Relaxed structures: Hf5ZrSn2Ge

In Hf5ZrSn2Ge, a fraction x of the Zr atoms was replaced by Ti. Every composition used one cell of 18 atoms with 2 of these sites, and the atoms and the lattice relaxed.

Hf5ZrSn2Ge (Amm2), relaxed in vdW-DF2 (VASP):
{"group": "Amm2", "cell": {"a": 3.891, "b": 13.48, "c": 7.803}, "sites": [["Ge", "2b", 0.5, 0, 0.9992], ["Hf", "2b", 0.5, 0, 0.6092], ["Hf", "4d", 0, 0.1243, 0.8749], ["Hf", "4e", 0.5, 0.1969, 0.1966], ["Sn", "4d", 0, 0.1669, 0.5], ["Zr", "2a", 0, 0, 0.2483]]}

Hf10ZrTiSn4Ge2 (Imm2), relaxed in PBEsol (GPAW):
{"group": "Imm2", "cell": {"a": 7.536, "b": 13.017, "c": 7.518}, "sites": [["Ge", "4c", 0.2461, 0, 0.9933], ["Hf", "4c", 0.2492, 0, 0.3931], ["Hf", "4d", 0, 0.1242, 0.1263], ["Hf", "4d", 0, 0.3762, 0.6228], ["Hf", "8e", 0.2499, 0.3031, 0.3035], ["Sn", "4d", 0, 0.1636, 0.5061], ["Sn", "4d", 0, 0.3326, 0.9989], ["Ti", "2a", 0, 0, 0.7556], ["Zr", "2b", 0, 0.5, 0.2494]]}

Hf10ZrTiSn4Ge2 (Imm2), relaxed in vdW-DF2 (VASP):
{"group": "Imm2", "cell": {"a": 7.776, "b": 13.379, "c": 7.741}, "sites": [["Ge", "4c", 0.2457, 0, 0.9931], ["Hf", "4c", 0.2494, 0, 0.3905], ["Hf", "4d", 0, 0.1239, 0.1265], ["Hf", "4d", 0, 0.3767, 0.6222], ["Hf", "8e", 0.2497, 0.3034, 0.3041], ["Sn", "4d", 0, 0.1631, 0.5069], ["Sn", "4d", 0, 0.3326, 0.9988], ["Ti", "2a", 0, 0, 0.7572], ["Zr", "2b", 0, 0.5, 0.2503]]}

Hf5TiSn2Ge (Amm2), relaxed in r2SCAN (VASP):
{"group": "Amm2", "cell": {"a": 3.795, "b": 12.99, "c": 7.487}, "sites": [["Ge", "2b", 0.5, 0, 0.0125], ["Hf", "2b", 0.5, 0, 0.6048], ["Hf", "4d", 0, 0.1227, 0.8774], ["Hf", "4e", 0.5, 0.197, 0.1964], ["Sn", "4d", 0, 0.1642, 0.4953], ["Ti", "2a", 0, 0, 0.2444]]}

Hf5TiSn2Ge (Amm2), relaxed in PBEsol (GPAW):
{"group": "Amm2", "cell": {"a": 3.765, "b": 12.932, "c": 7.447}, "sites": [["Ge", "2b", 0.5, 0, 0.0138], ["Hf", "2b", 0.5, 0, 0.6053], ["Hf", "4d", 0, 0.1233, 0.8768], ["Hf", "4e", 0.5, 0.197, 0.1958], ["Sn", "4d", 0, 0.164, 0.4949], ["Ti", "2a", 0, 0, 0.2458]]}

Hf5TiSn2Ge (Amm2), relaxed in vdW-DF2 (VASP):
{"group": "Amm2", "cell": {"a": 3.888, "b": 13.279, "c": 7.665}, "sites": [["Ge", "2b", 0.5, 0, 0.0147], ["Hf", "2b", 0.5, 0, 0.6087], ["Hf", "4d", 0, 0.1228, 0.877], ["Hf", "4e", 0.5, 0.1968, 0.1952], ["Sn", "4d", 0, 0.1635, 0.4941], ["Ti", "2a", 0, 0, 0.2439]]}
